Magnetic moments of NaPtVF6 (P42nm)

The starting structure is that of LiCoNiF6 (P42nm), with Ni replaced by V, Co replaced by Pt, and Li replaced by Na.

Method
VASP relaxed the atoms and the lattice in PBE+U, with PBE PAW potentials (F, Na_pv, V_pv, Pt), a 520 eV cutoff, Gaussian smearing of 0.05 eV, U = 3.25 eV on V d and 5×5×2 k-points along the computed cell's own vectors. r2SCAN was run once at that geometry, with no U, from the same starting spins. The spins are collinear and spin–orbit coupling is left out, so no moment has an orbital part. An atom's moment is the part within a sphere round it, so the atoms' moments needn't add up to the cell's. In a test, such moments on V to Ni lay typically 0.2 to 0.4 μB from measured ordered moments. In a test, a search of spin orders like the one below ended with antiparallel spins for three in four known antiferromagnets, and with parallel ones for seven in eight ferromagnets.

Computing times, on virtual CPUs of a shared server
Method | k-points | Work | Runs | Total CPU time
PBE+U (VASP) | 5×5×2 | 1 cell of 18 atoms, relaxed | 9 | 9.6 h
r2SCAN (VASP) | 5×5×2 | 1 cell of 18 atoms, fixed geometry | 1 | 89 min
A total includes any relaxation, mostly from another method's geometry, and further runs for band edges, spin states, other properties or references, whose cells and meshes can differ.

The PBE+U formation energy is against the pure elements, each relaxed by the same method but with no U on V. It includes the fitted corrections of Wang et al. (2021) that the Materials Project uses: −0.462 eV for each F and −1.700 eV for each V. In a test on known compounds, such values lay typically 0.05 eV per atom from measured enthalpies, and over 0.18 in one case of ten. It doesn't show whether the crystal is stable against other compounds.

Results
Property | Method and value
Net spin moment of the 18-atom cell | PBE+U gives 0.00 μB, r2SCAN gives 3.94 μB
Formation energy | PBE+U gives −2.422 eV/atom
Volume | PBE+U gives 14.02 Å³ per atom

In PBE+U the state given has antiparallel spins that cancel, and a gap at the computed k-points. Its spins started with sizes of 3 μB on V. The crystal was first relaxed from a start with parallel spins, and one other pattern of signs was then tried at that geometry. The first state is the one given. The other had antiparallel spins that cancel, and lay 931 meV per atom of V above it. An order that wasn't tried may lie lower. The relaxation kept the symmetry of the atoms and their starting spins. Any distortions of under 0.02 Å were then averaged out. r2SCAN reached another spin state than PBE+U did.

Structure
The crystal is tetragonal, P42nm (No. 102), with a = 5.002 Å, c = 10.089 Å. These and the sites are of the conventional cell, and the computed one has 18 atoms.

Element | Site | Position | Spin moment in PBE+U (μB) | Spin moment in r2SCAN (μB)
F | 4c | 0.1826, 0.8174, 0.1844 | −0.07 | 0.00
F | 4c | 0.2780, 0.2780, 0.3332 | −0.07 | −0.02
F | 4c | 0.1880, 0.8120, 0.4827 | −0.05 | 0.00
Na | 2a | 0, 0, 0.6673 | 0.00 | 0.00
V | 2a | 0, 0, 0.3345 | 1.84 | 1.86
Pt | 2a | 0, 0, 0.9976 | −1.51 | 0.04